Relaxed structures: YCuSe2

In YCuSe2, a fraction x of the Cu atoms was replaced by Ag. Every composition used one cell of 16 atoms with 4 of these sites, and the atoms and the lattice relaxed.

YCuSe2 (P3m1), relaxed in HSE06 (VASP):
{"group": "P3m1", "cell": {"a": 4.09, "c": 6.45}, "sites": [["Cu", "1c", "2/3", "1/3", 0.3885], ["Se", "1b", "1/3", "2/3", 0.267], ["Se", "1c", "2/3", "1/3", 0.7664], ["Y", "1a", 0, 0, 0.9985]]}

YCuSe2 (P3m1), relaxed in PBEsol (GPAW):
{"group": "P3m1", "cell": {"a": 4.037, "c": 6.32}, "sites": [["Cu", "1b", "1/3", "2/3", 0.6197], ["Se", "1a", 0, 0, 0.7237], ["Se", "1b", "1/3", "2/3", 0.2384], ["Y", "1c", "2/3", "1/3", 0.9978]]}

Y4Cu3AgSe8 (P3m1), relaxed in PBEsol (GPAW):
{"group": "P3m1", "cell": {"a": 8.154, "c": 6.392}, "sites": [["Ag", "1c", "2/3", "1/3", 0.3892], ["Cu", "3d", 0.1653, 0.3306, 0.3821], ["Se", "1a", 0, 0, 0.2791], ["Se", "1c", "2/3", "1/3", 0.7871], ["Se", "3d", 0.0161, 0.5081, 0.2644], ["Se", "3d", 0.1628, 0.3257, 0.7608], ["Y", "1b", "1/3", "2/3", 0.9797], ["Y", "3d", 0.3304, 0.1652, 0.0082]]}

Y4Cu3AgSe8 (P3m1), relaxed in r2SCAN (VASP):
{"group": "P3m1", "cell": {"a": 8.241, "c": 6.493}, "sites": [["Ag", "1c", "2/3", "1/3", 0.3957], ["Cu", "3d", 0.1658, 0.3317, 0.3866], ["Se", "1a", 0, 0, 0.2758], ["Se", "1c", "2/3", "1/3", 0.7904], ["Se", "3d", 0.0164, 0.5082, 0.2604], ["Se", "3d", 0.163, 0.326, 0.7615], ["Y", "1b", "1/3", "2/3", 0.9775], ["Y", "3d", 0.3298, 0.1649, 0.0056]]}

Y2CuAgSe4 (Pm), relaxed in HSE06 (VASP):
{"group": "Pm", "cell": {"a": 6.664, "b": 4.15, "c": 7.201, "beta": 90.29}, "sites": [["Ag", "1a", 0.596, 0, 0.3324], ["Cu", "1b", 0.6062, 0.5, 0.8311], ["Se", "1a", 0.2095, 0, 0.342], ["Se", "1a", 0.7436, 0, 0.6805], ["Se", "1b", 0.2369, 0.5, 0.8276], ["Se", "1b", 0.7592, 0.5, 0.1512], ["Y", "1a", 0.0166, 0, 0.9975], ["Y", "1b", 0.9913, 0.5, 0.5044]]}

Y2CuAgSe4 (Pm), relaxed in PBEsol (GPAW):
{"group": "Pm", "cell": {"a": 6.474, "b": 4.107, "c": 7.138, "beta": 90.35}, "sites": [["Ag", "1a", 0.6073, 0, 0.3342], ["Cu", "1b", 0.6165, 0.5, 0.8298], ["Se", "1a", 0.2134, 0, 0.3426], ["Se", "1a", 0.7327, 0, 0.6816], ["Se", "1b", 0.2409, 0.5, 0.8269], ["Se", "1b", 0.7486, 0.5, 0.1496], ["Y", "1a", 0.0138, 0, 0.9978], ["Y", "1b", 0.9861, 0.5, 0.5042]]}

Y4CuAg3Se8 (P3m1), relaxed in PBEsol (GPAW):
{"group": "P3m1", "cell": {"a": 8.29, "c": 6.576}, "sites": [["Ag", "3d", 0.3313, 0.1657, 0.3962], ["Cu", "1b", "1/3", "2/3", 0.3852], ["Se", "1b", "1/3", "2/3", 0.7565], ["Se", "1c", "2/3", "1/3", 0.2369], ["Se", "3d", 0.1747, 0.3493, 0.2542], ["Se", "3d", 0.325, 0.1625, 0.7851], ["Y", "1a", 0, 0, 0.0198], ["Y", "3d", 0.0034, 0.5017, 0.9923]]}

Y4CuAg3Se8 (P3m1), relaxed in r2SCAN (VASP):
{"group": "P3m1", "cell": {"a": 8.363, "c": 6.738}, "sites": [["Ag", "3d", 0.3326, 0.1663, 0.4048], ["Cu", "1b", "1/3", "2/3", 0.3902], ["Se", "1b", "1/3", "2/3", 0.7558], ["Se", "1c", "2/3", "1/3", 0.2305], ["Se", "3d", 0.1747, 0.3495, 0.2484], ["Se", "3d", 0.3251, 0.1626, 0.7872], ["Y", "1a", 0, 0, 0.0166], ["Y", "3d", 0.004, 0.502, 0.9891]]}

YAgSe2 (P3m1), relaxed in HSE06 (VASP):
{"group": "P3m1", "cell": {"a": 4.189, "c": 6.974}, "sites": [["Ag", "1b", "1/3", "2/3", 0.5867], ["Se", "1a", 0, 0, 0.7714], ["Se", "1b", "1/3", "2/3", 0.2148], ["Y", "1c", "2/3", "1/3", 0.0067]]}
